Relaxed structures: CaVB4

Films of CaVB4 with (11-20) faces were cut to different thicknesses. Each has the bulk's composition, and bare surfaces. Indices refer to the conventional cell of the ordered crystal (P6/mmm). The in-plane lattice was held at the bulk's, and all atoms relaxed.

CaVB4 (P6/mmm), relaxed in PBEsol (GPAW):
{"group": "P6/mmm", "cell": {"a": 3.033, "c": 7.174}, "sites": [["B", "4h", "1/3", "2/3", 0.2897], ["Ca", "1a", 0, 0, 0], ["V", "1b", 0, 0, 0.5]]}

The (11-20) surface of CaVB4 (P6/mmm), 4.5 Å film, relaxed in r2SCAN (VASP):
18
Lattice="7.2402 0 0 0 5.2692 0 0 0 16.0304" pbc="T T F"
Ca 0 2.635 6.001
B 2.204 0.834 6.553
B 5.037 0.834 6.553
V 3.62 2.635 6.642
B 2.204 4.435 6.553
B 5.037 4.435 6.553
Ca 0 0 8.015
V 3.62 0 8.015
B 2.101 1.753 8.015
B 5.139 1.753 8.015
B 2.101 3.516 8.015
B 5.139 3.516 8.015
V 3.62 2.635 9.388
B 2.204 0.834 9.477
B 5.037 0.834 9.477
B 2.204 4.435 9.477
B 5.037 4.435 9.477
Ca 0 2.635 10.029

The (11-20) surface of CaVB4 (P6/mmm), 4.5 Å film, relaxed in PBEsol (GPAW):
18
Lattice="7.1742 0 0 0 5.2533 0 0 0 16.0304" pbc="T T F"
Ca 0 2.627 6.038
B 2.169 0.833 6.56
B 5.005 0.833 6.56
B 2.169 4.42 6.56
B 5.005 4.42 6.56
V 3.587 2.627 6.66
Ca 0 0 8.015
V 3.587 0 8.015
B 2.059 1.748 8.015
B 5.115 1.748 8.015
B 2.059 3.505 8.015
B 5.115 3.505 8.015
V 3.587 2.627 9.371
B 2.169 0.833 9.47
B 5.005 0.833 9.47
B 2.169 4.42 9.47
B 5.005 4.42 9.47
Ca 0 2.627 9.992

The (11-20) surface of CaVB4 (P6/mmm), 6.1 Å film, relaxed in r2SCAN (VASP):
24
Lattice="7.2402 0 0 0 5.2692 0 0 0 17.5455" pbc="T T F"
Ca 0 2.635 5.972
B 2.5 0.84 6.482
B 4.74 0.84 6.482
B 2.5 4.43 6.482
B 4.74 4.43 6.482
V 3.62 2.635 6.638
Ca 0 0 7.844
B 2.076 1.745 7.993
B 5.165 1.745 7.993
B 2.076 3.524 7.993
B 5.165 3.524 7.993
V 3.62 0 8.186
V 3.62 2.635 9.36
B 2.076 0.89 9.552
B 5.165 0.89 9.552
B 2.076 4.379 9.552
B 5.165 4.379 9.552
Ca 0 2.635 9.702
V 3.62 0 10.907
B 2.5 1.795 11.064
B 4.74 1.795 11.064
B 2.5 3.474 11.064
B 4.74 3.474 11.064
Ca 0 0 11.573

The (11-20) surface of CaVB4 (P6/mmm), 6.1 Å film, relaxed in PBEsol (GPAW):
24
Lattice="7.1742 0 0 0 5.2533 0 0 0 17.5455" pbc="T T F"
Ca 0 2.627 5.996
B 2.544 0.839 6.473
B 4.63 0.839 6.473
B 2.544 4.415 6.473
B 4.63 4.415 6.473
V 3.587 2.627 6.693
Ca 0 0 7.827
B 2.039 1.731 7.997
B 5.135 1.731 7.997
B 2.039 3.522 7.997
B 5.135 3.522 7.997
V 3.587 0 8.208
V 3.587 2.627 9.338
B 2.039 0.895 9.548
B 5.135 0.895 9.548
B 2.039 4.358 9.548
B 5.135 4.358 9.548
Ca 0 2.627 9.719
V 3.587 0 10.853
B 2.544 1.788 11.072
B 4.63 1.788 11.072
B 2.544 3.465 11.072
B 4.63 3.465 11.072
Ca 0 0 11.55

The (11-20) surface of CaVB4 (P6/mmm), 7.6 Å film, relaxed in r2SCAN (VASP):
30
Lattice="7.2402 0 0 0 5.2692 0 0 0 19.0607" pbc="T T F"
Ca 0 2.635 5.936
B 2.59 0.842 6.471
B 4.651 0.842 6.471
B 2.59 4.428 6.471
B 4.651 4.428 6.471
V 3.62 2.635 6.745
Ca 0 0 7.693
B 2.092 1.742 8
B 5.148 1.742 8
B 2.092 3.527 8
B 5.148 3.527 8
V 3.62 0 8.224
B 2.011 0.89 9.53
B 5.23 0.89 9.53
Ca 0 2.635 9.53
V 3.62 2.635 9.53
B 2.011 4.379 9.53
B 5.23 4.379 9.53
V 3.62 0 10.837
B 2.092 1.742 11.061
B 5.148 1.742 11.061
B 2.092 3.527 11.061
B 5.148 3.527 11.061
Ca 0 0 11.368
V 3.62 2.635 12.315
B 2.59 0.842 12.589
B 4.651 0.842 12.589
B 2.59 4.428 12.589
B 4.651 4.428 12.589
Ca 0 2.635 13.125

The (11-20) surface of CaVB4 (P6/mmm), 7.6 Å film, relaxed in PBEsol (GPAW):
30
Lattice="7.1742 0 0 0 5.2533 0 0 0 19.0607" pbc="T T F"
Ca 0 2.627 5.982
B 2.578 0.839 6.48
B 4.596 0.839 6.48
B 2.578 4.415 6.48
B 4.596 4.415 6.48
V 3.587 2.627 6.769
Ca 0 0 7.697
B 2.058 1.736 8
B 5.116 1.736 8
B 2.058 3.517 8
B 5.116 3.517 8
V 3.587 0 8.244
B 1.974 0.886 9.53
B 5.201 0.886 9.53
Ca 0 2.627 9.53
V 3.587 2.627 9.53
B 1.974 4.367 9.53
B 5.201 4.367 9.53
V 3.587 0 10.816
B 2.058 1.736 11.061
B 5.116 1.736 11.061
B 2.058 3.517 11.061
B 5.116 3.517 11.061
Ca 0 0 11.364
V 3.587 2.627 12.292
B 2.578 0.839 12.581
B 4.596 0.839 12.581
B 2.578 4.415 12.581
B 4.596 4.415 12.581
Ca 0 2.627 13.079

The (11-20) surface of CaVB4 (P6/mmm), 9.1 Å film, relaxed in r2SCAN (VASP):
36
Lattice="7.2402 0 0 0 5.2692 0 0 0 20.5759" pbc="T T F"
Ca 0 2.635 5.941
B 2.613 0.838 6.474
B 4.627 0.838 6.474
B 2.613 4.432 6.474
B 4.627 4.432 6.474
V 3.62 2.635 6.749
Ca 0 0 7.661
B 2.096 1.745 7.998
B 5.145 1.745 7.998
B 2.096 3.524 7.998
B 5.145 3.524 7.998
V 3.62 0 8.27
Ca 0 2.635 9.432
B 2.033 0.883 9.527
B 5.207 0.883 9.527
V 3.62 2.635 9.542
B 2.033 4.386 9.527
B 5.207 4.386 9.527
V 3.62 0 11.034
B 2.033 1.752 11.049
B 5.207 1.752 11.049
B 2.033 3.518 11.049
B 5.207 3.518 11.049
Ca 0 0 11.144
V 3.62 2.635 12.306
B 2.096 0.889 12.578
B 5.145 0.889 12.578
B 2.096 4.38 12.578
B 5.145 4.38 12.578
Ca 0 2.635 12.915
V 3.62 0 13.827
B 2.613 1.797 14.102
B 4.627 1.797 14.102
B 2.613 3.472 14.102
B 4.627 3.472 14.102
Ca 0 0 14.634

The (11-20) surface of CaVB4 (P6/mmm), 9.1 Å film, relaxed in PBEsol (GPAW):
36
Lattice="7.1742 0 0 0 5.2533 0 0 0 20.5759" pbc="T T F"
Ca 0 2.627 5.991
B 2.595 0.835 6.488
B 4.579 0.835 6.488
B 2.595 4.418 6.488
B 4.579 4.418 6.488
V 3.587 2.627 6.77
Ca 0 0 7.679
B 2.065 1.739 8.002
B 5.11 1.739 8.002
B 2.065 3.515 8.002
B 5.11 3.515 8.002
V 3.587 0 8.289
Ca 0 2.627 9.44
B 2.001 0.88 9.529
B 5.173 0.88 9.529
V 3.587 2.627 9.543
B 2.001 4.374 9.529
B 5.173 4.374 9.529
V 3.587 0 11.033
B 2.001 1.747 11.047
B 5.173 1.747 11.047
B 2.001 3.506 11.047
B 5.173 3.506 11.047
Ca 0 0 11.135
V 3.587 2.627 12.287
B 2.065 0.888 12.574
B 5.11 0.888 12.574
B 2.065 4.365 12.574
B 5.11 4.365 12.574
Ca 0 2.627 12.897
V 3.587 0 13.806
B 2.595 1.792 14.088
B 4.579 1.792 14.088
B 2.595 3.462 14.088
B 4.579 3.462 14.088
Ca 0 0 14.585
